Cubic Sc6Os7Ni16 from first principles

The starting structure is that of Sc6Os7Al16 (Fm-3m), with Al replaced by Ni.

Method
VASP relaxed the atoms and the lattice in PBE, with PBE PAW potentials (Sc_sv, Ni_pv, Os), a 520 eV cutoff, Gaussian smearing of 0.1 eV and 4×4×4 k-points along the computed cell's own vectors. The spins are collinear and spin–orbit coupling is left out, so no moment has an orbital part. An atom's moment is the part within a sphere round it, so the atoms' moments needn't add up to the cell's.

Computing times, on virtual CPUs of a shared Intel Xeon server
Method | k-points | Work | Runs | Total CPU time
PBE (VASP) | 4×4×4 | 1 cell of 29 atoms, relaxed | 2 | 2.2 h
A total includes any relaxation, mostly from another method's geometry, and further runs for band edges, spin states, other properties or references, whose cells and meshes can differ.

The PBE formation energy is against the pure elements, each relaxed by the same method, and has no fitted corrections. In a test on known compounds, such values lay typically 0.05 eV per atom from measured enthalpies, and over 0.18 in one case of ten. It doesn't show whether the crystal is stable against other compounds.

Structure
The crystal is cubic (Fm-3m). Its 29-atom cell in JSON:
{"lattice_angstrom": [[0.0, 5.8921, 5.8921], [5.8921, 0.0, 5.8921], [5.8921, 5.8921, 0.0]], "species": ["Sc", "Sc", "Sc", "Sc", "Sc", "Sc", "Ni", "Ni", "Ni", "Ni", "Ni", "Ni", "Ni", "Ni", "Ni", "Ni", "Ni", "Ni", "Ni", "Ni", "Ni", "Ni", "Os", "Os", "Os", "Os", "Os", "Os", "Os"], "fractional": [[0.2147, 0.2147, 0.7853], [0.7853, 0.2147, 0.7853], [0.2147, 0.7853, 0.7853], [0.7853, 0.7853, 0.2147], [0.2147, 0.7853, 0.2147], [0.7853, 0.2147, 0.2147], [0.3803, 0.3803, 0.8592], [0.3803, 0.8592, 0.3803], [0.8592, 0.3803, 0.3803], [0.3803, 0.3803, 0.3803], [0.6197, 0.6197, 0.1408], [0.6197, 0.1408, 0.6197], [0.1408, 0.6197, 0.6197], [0.6197, 0.6197, 0.6197], [0.1732, 0.1732, 0.4803], [0.1732, 0.4803, 0.1732], [0.4803, 0.1732, 0.1732], [0.1732, 0.1732, 0.1732], [0.8268, 0.8268, 0.5197], [0.8268, 0.5197, 0.8268], [0.5197, 0.8268, 0.8268], [0.8268, 0.8268, 0.8268], [0.5, 0.5, 0.5], [0.5, 0.5, 0.0], [0.0, 0.5, 0.0], [0.5, 0.0, 0.0], [0.0, 0.0, 0.5], [0.5, 0.0, 0.5], [0.0, 0.5, 0.5]]}

Spin moments in μB, in the same order of atoms:
PBE: 0.00 0.00 0.00 0.00 0.00 0.00 0.00 0.00 0.00 0.00 0.00 0.00 0.00 0.00 0.00 0.00 0.00 0.00 0.00 0.00 0.00 0.00 0.00 0.00 0.00 0.00 0.00 0.00 0.00

Results
Net spin moment of the 29-atom cell: PBE gives 0.00 μB
Formation energy: PBE gives −0.215 eV/atom
Volume: PBE gives 14.11 Å³ per atom

In PBE the state given has no atom with a moment of 0.1 μB or more, and no gap or one of under 0.1 eV. Its spins started with sizes of 1.5 μB on Ni. The crystal was relaxed from a start with parallel spins. No antiparallel start was tried, and one might keep its moments. The relaxation kept the symmetry of the atoms and their starting spins. Any distortions of under 0.02 Å were then averaged out.